Relaxed structures: LaBiAl2O6

Biaxial strain was applied to LaBiAl2O6 in the (0001) plane. Positive strain is tensile. The atoms and the rest of the lattice relaxed, so that the only stress is the imposed one.

LaBiAl2O6 (R3), relaxed in r2SCAN+D4 (our DFT code):
{"group": "R3", "cell": {"a": 5.357, "c": 13.111}, "sites": [["Al", "3a", 0, 0, 0.2819], ["Al", "3a", 0, 0, 0.7855], ["Bi", "3a", 0, 0, 0.5142], ["La", "3a", 0, 0, 0.0308], ["O", "9b", 0.0003, 0.5434, 0.5366], ["O", "9b", 0.0099, 0.4678, 0.0413]]}

LaBiAl2O6 (R3), relaxed in LDA (CP2K):
{"group": "R3", "cell": {"a": 5.323, "c": 12.986}, "sites": [["Al", "3a", 0, 0, 0.2828], ["Al", "3a", 0, 0, 0.7849], ["Bi", "3a", 0, 0, 0.5183], ["La", "3a", 0, 0, 0.0318], ["O", "9b", 0.0003, 0.5424, 0.5362], ["O", "9b", 0.008, 0.4663, 0.0399]]}

LaBiAl2O6 (R3), +1% biaxial strain in the (0001) plane, relaxed in r2SCAN (our DFT code):
{"group": "R3", "cell": {"a": 5.425, "c": 13.099}, "sites": [["Al", "3a", 0, 0, 0.2813], ["Al", "3a", 0, 0, 0.7856], ["Bi", "3a", 0, 0, 0.5128], ["La", "3a", 0, 0, 0.0306], ["O", "9b", 0.0002, 0.5453, 0.5367], ["O", "9b", 0.0111, 0.4655, 0.0419]]}

LaBiAl2O6 (R3), +1% biaxial strain in the (0001) plane, relaxed in PBEsol (our DFT code):
{"group": "R3", "cell": {"a": 5.413, "c": 13.024}, "sites": [["Al", "3a", 0, 0, 0.2823], ["Al", "3a", 0, 0, 0.7849], ["Bi", "3a", 0, 0, 0.5164], ["La", "3a", 0, 0, 0.0316], ["O", "9b", 0.0003, 0.5499, 0.5363], ["O", "9b", 0.0097, 0.46, 0.0407]]}

LaBiAl2O6 (R3), +1% biaxial strain in the (0001) plane, relaxed in LDA (CP2K):
{"group": "R3", "cell": {"a": 5.376, "c": 12.93}, "sites": [["Al", "3a", 0, 0, 0.2826], ["Al", "3a", 0, 0, 0.7848], ["Bi", "3a", 0, 0, 0.518], ["La", "3a", 0, 0, 0.032], ["O", "9b", 0.0001, 0.5454, 0.5361], ["O", "9b", 0.0087, 0.4631, 0.0401]]}

LaBiAl2O6 (R3), +2% biaxial strain in the (0001) plane, relaxed in r2SCAN (our DFT code):
{"group": "R3", "cell": {"a": 5.479, "c": 13.048}, "sites": [["Al", "3a", 0, 0, 0.281], ["Al", "3a", 0, 0, 0.7855], ["Bi", "3a", 0, 0, 0.5123], ["La", "3a", 0, 0, 0.0307], ["O", "9b", 0, 0.5469, 0.5367], ["O", "9b", 0.012, 0.4634, 0.0422]]}

LaBiAl2O6 (R3), +2% biaxial strain in the (0001) plane, relaxed in PBEsol (our DFT code):
{"group": "R3", "cell": {"a": 5.466, "c": 12.967}, "sites": [["Al", "3a", 0, 0, 0.282], ["Al", "3a", 0, 0, 0.7848], ["Bi", "3a", 0, 0, 0.5158], ["La", "3a", 0, 0, 0.0317], ["O", "9b", 0.0001, 0.5517, 0.5363], ["O", "9b", 0.0106, 0.4578, 0.041]]}

LaBiAl2O6 (R3), +2% biaxial strain in the (0001) plane, relaxed in LDA (CP2K):
{"group": "R3", "cell": {"a": 5.429, "c": 12.876}, "sites": [["Al", "3a", 0, 0, 0.2824], ["Al", "3a", 0, 0, 0.7846], ["Bi", "3a", 0, 0, 0.5176], ["La", "3a", 0, 0, 0.0321], ["O", "9b", 0.0095, 0.4602, 0.0404], ["O", "9b", 0.1189, 0.7855, 0.8694]]}

LaBiAl2O6 (R3), +3% biaxial strain in the (0001) plane, relaxed in r2SCAN (our DFT code):
{"group": "R3", "cell": {"a": 5.532, "c": 12.997}, "sites": [["Al", "3a", 0, 0, 0.2807], ["Al", "3a", 0, 0, 0.7854], ["Bi", "3a", 0, 0, 0.5118], ["La", "3a", 0, 0, 0.0308], ["O", "9b", 0.0129, 0.4616, 0.0425], ["O", "9b", 0.1185, 0.785, 0.87]]}

LaBiAl2O6 (R3), +3% biaxial strain in the (0001) plane, relaxed in PBEsol (our DFT code):
{"group": "R3", "cell": {"a": 5.52, "c": 12.914}, "sites": [["Al", "3a", 0, 0, 0.2818], ["Al", "3a", 0, 0, 0.7847], ["Bi", "3a", 0, 0, 0.5154], ["La", "3a", 0, 0, 0.0318], ["O", "9b", 0, 0.5536, 0.5363], ["O", "9b", 0.0115, 0.4554, 0.0412]]}

LaBiAl2O6 (R3), +3% biaxial strain in the (0001) plane, relaxed in r2SCAN+D4 (our DFT code):
{"group": "R3", "cell": {"a": 5.518, "c": 12.955}, "sites": [["Al", "3a", 0, 0, 0.281], ["Al", "3a", 0, 0, 0.7852], ["Bi", "3a", 0, 0, 0.5126], ["La", "3a", 0, 0, 0.031], ["O", "9b", 0.0126, 0.4613, 0.0422], ["O", "9b", 0.1181, 0.7846, 0.8699]]}

LaBiAl2O6 (R3), +3% biaxial strain in the (0001) plane, relaxed in LDA (CP2K):
{"group": "R3", "cell": {"a": 5.482, "c": 12.826}, "sites": [["Al", "3a", 0, 0, 0.2822], ["Al", "3a", 0, 0, 0.7845], ["Bi", "3a", 0, 0, 0.517], ["La", "3a", 0, 0, 0.0321], ["O", "9b", 0.0105, 0.4579, 0.0407], ["O", "9b", 0.1169, 0.7834, 0.8694]]}

LaBiAl2O6 (R3), +3% biaxial strain in the (0001) plane, other dimensions held, relaxed in r2SCAN (our DFT code):
{"group": "R3", "cell": {"a": 5.532, "c": 13.155}, "sites": [["Al", "3a", 0, 0, 0.28], ["Al", "3a", 0, 0, 0.786], ["Bi", "3a", 0, 0, 0.5096], ["La", "3a", 0, 0, 0.0298], ["O", "9b", 0.0002, 0.547, 0.5371], ["O", "9b", 0.0132, 0.4625, 0.0431]]}

LaBiAl2O6 (R3), +3% biaxial strain in the (0001) plane, other dimensions held, relaxed in PBEsol (our DFT code):
{"group": "R3", "cell": {"a": 5.52, "c": 13.084}, "sites": [["Al", "3a", 0, 0, 0.2812], ["Al", "3a", 0, 0, 0.7853], ["Bi", "3a", 0, 0, 0.5129], ["La", "3a", 0, 0, 0.0308], ["O", "9b", 0.0003, 0.5522, 0.5367], ["O", "9b", 0.012, 0.4568, 0.042]]}

LaBiAl2O6 (R3), +3% biaxial strain in the (0001) plane, other dimensions held, relaxed in LDA (CP2K):
{"group": "R3", "cell": {"a": 5.482, "c": 12.987}, "sites": [["Al", "3a", 0, 0, 0.2816], ["Al", "3a", 0, 0, 0.785], ["Bi", "3a", 0, 0, 0.5147], ["La", "3a", 0, 0, 0.0313], ["O", "9b", 0.0001, 0.5488, 0.5365], ["O", "9b", 0.011, 0.4588, 0.0413]]}
